Relaxed structures: Ni2Ge

In Ni2Ge, every Ni atom was replaced by Co, Pd or Pt. Each began in the structure of Ni2Ge, and the atoms and the lattice relaxed within its symmetry.

Pd2Ge (Pnma), held on the lattice of Ni2Ge, relaxed in PBE (VASP):
{"group": "Pnma", "cell": {"a": 5.15, "b": 3.837, "c": 7.287}, "sites": [["Ge", "4c", 0.2066, 0.75, 0.1129], ["Pd", "4c", 0.043, 0.75, 0.798], ["Pd", "4c", 0.1648, 0.75, 0.4373]]}
